Relaxed structures: VZn2Ga

One point defect at a time was put into VZn2Ga: V-on-Zn antisite; Ga vacancy; Zn-on-Ga antisite. The perfect cell has 32 atoms. Its lattice was held, and the atoms relaxed.

A neutral V-on-Zn antisite in VZn2Ga (P4/mmm), 32-atom cell, relaxed in r2SCAN:
{"group": "Fmmm", "cell": {"a": 7.767, "b": 15.018, "c": 15.018}, "sites": [["Ga", "16j", 0.25, 0.25, 0.1251], ["Ga", "16n", 0.2429, 0, 0.375], ["V", "4b", 0, 0, 0.5], ["V", "16k", 0.25, 0.1257, 0.25], ["V", "16o", 0.2466, 0.123, 0.5], ["Zn", "4a", 0, 0, 0], ["Zn", "8c", 0, 0.25, 0.25], ["Zn", "8h", 0, 0.2488, 0], ["Zn", "8i", 0, 0, 0.2478], ["Zn", "16m", 0, 0.1239, 0.1249], ["Zn", "16m", 0, 0.1243, 0.3746]]}

A neutral V-on-Zn antisite in VZn2Ga (P4/mmm), 32-atom cell, relaxed in PBEsol:
{"group": "Fmmm", "cell": {"a": 7.727, "b": 14.943, "c": 14.943}, "sites": [["Ga", "16j", 0.25, 0.25, 0.1248], ["Ga", "16n", 0.2432, 0, 0.3749], ["V", "4b", 0, 0, 0.5], ["V", "16k", 0.25, 0.1257, 0.25], ["V", "16o", 0.2456, 0.1226, 0.5], ["Zn", "4a", 0, 0, 0], ["Zn", "8c", 0, 0.25, 0.25], ["Zn", "8h", 0, 0.2484, 0], ["Zn", "8i", 0, 0, 0.2479], ["Zn", "16m", 0, 0.1237, 0.1247], ["Zn", "16m", 0, 0.1245, 0.3746]]}

A neutral V-on-Zn antisite in VZn2Ga (P4/mmm), 32-atom cell, relaxed in r2SCAN+SOC:
{"group": "Fmmm", "cell": {"a": 7.766, "b": 15.018, "c": 15.018}, "sites": [["Ga", "16j", 0.25, 0.25, 0.1251], ["Ga", "16n", 0.2429, 0, 0.125], ["V", "4a", 0, 0, 0], ["V", "16k", 0.25, 0.1257, 0.25], ["V", "16o", 0.2466, 0.123, 0], ["Zn", "4b", 0, 0, 0.5], ["Zn", "8c", 0, 0.25, 0.25], ["Zn", "8h", 0, 0.2488, 0.5], ["Zn", "8i", 0, 0, 0.2522], ["Zn", "16m", 0, 0.1239, 0.3751], ["Zn", "16m", 0, 0.1243, 0.1254]]}

A neutral Ga vacancy in VZn2Ga (P4/mmm), 32-atom cell, relaxed in r2SCAN:
{"group": "I4/mmm", "cell": {"a": 10.62, "c": 7.767}, "sites": [["Ga", "2b", 0, 0, 0.5], ["Ga", "4c", 0, 0.5, 0], ["Ga", "8h", 0.2494, 0.2494, 0], ["V", "8i", 0, 0.2565, 0], ["V", "8j", 0, 0.248, 0.5], ["Zn", "16k", 0.1257, 0.3743, 0.25], ["Zn", "16m", 0.1212, 0.1212, 0.2388]]}

A neutral Ga vacancy in VZn2Ga (P4/mmm), 32-atom cell, relaxed in PBEsol:
{"group": "I4/mmm", "cell": {"a": 10.566, "c": 7.727}, "sites": [["Ga", "2b", 0, 0, 0.5], ["Ga", "4c", 0, 0.5, 0], ["Ga", "8h", 0.2497, 0.2497, 0], ["V", "8i", 0, 0.2561, 0], ["V", "8j", 0, 0.2482, 0.5], ["Zn", "16k", 0.1258, 0.3742, 0.25], ["Zn", "16m", 0.1211, 0.1211, 0.2387]]}

A neutral Ga vacancy in VZn2Ga (P4/mmm), 32-atom cell, relaxed in r2SCAN+SOC:
{"group": "I4/mmm", "cell": {"a": 10.619, "c": 7.766}, "sites": [["Ga", "2b", 0, 0, 0.5], ["Ga", "4c", 0, 0.5, 0], ["Ga", "8h", 0.2494, 0.2494, 0], ["V", "8i", 0, 0.2565, 0], ["V", "8j", 0, 0.248, 0.5], ["Zn", "16k", 0.1257, 0.3743, 0.25], ["Zn", "16m", 0.1212, 0.1212, 0.2388]]}

A neutral Zn-on-Ga antisite in VZn2Ga (P4/mmm), 32-atom cell, relaxed in r2SCAN:
{"group": "I4/mmm", "cell": {"a": 10.62, "c": 7.767}, "sites": [["Ga", "2b", 0, 0, 0.5], ["Ga", "4c", 0, 0.5, 0], ["Ga", "8h", 0.2497, 0.2497, 0.5], ["V", "8i", 0, 0.2529, 0], ["V", "8j", 0, 0.2493, 0.5], ["Zn", "2a", 0, 0, 0], ["Zn", "16k", 0.1253, 0.3747, 0.25], ["Zn", "16m", 0.1239, 0.1239, 0.2462]]}

A neutral Zn-on-Ga antisite in VZn2Ga (P4/mmm), 32-atom cell, relaxed in PBEsol:
{"group": "I4/mmm", "cell": {"a": 10.566, "c": 7.727}, "sites": [["Ga", "2b", 0, 0, 0.5], ["Ga", "4c", 0, 0.5, 0], ["Ga", "8h", 0.2496, 0.2496, 0.5], ["V", "8i", 0, 0.2529, 0], ["V", "8j", 0, 0.2494, 0.5], ["Zn", "2a", 0, 0, 0], ["Zn", "16k", 0.1253, 0.3747, 0.25], ["Zn", "16m", 0.1238, 0.1238, 0.2462]]}

A neutral Zn-on-Ga antisite in VZn2Ga (P4/mmm), 32-atom cell, relaxed in r2SCAN+SOC:
{"group": "I4/mmm", "cell": {"a": 10.619, "c": 7.766}, "sites": [["Ga", "2b", 0, 0, 0.5], ["Ga", "4c", 0, 0.5, 0], ["Ga", "8h", 0.2497, 0.2497, 0.5], ["V", "8i", 0, 0.2529, 0], ["V", "8j", 0, 0.2493, 0.5], ["Zn", "2a", 0, 0, 0], ["Zn", "16k", 0.1253, 0.3747, 0.25], ["Zn", "16m", 0.1239, 0.1239, 0.2462]]}
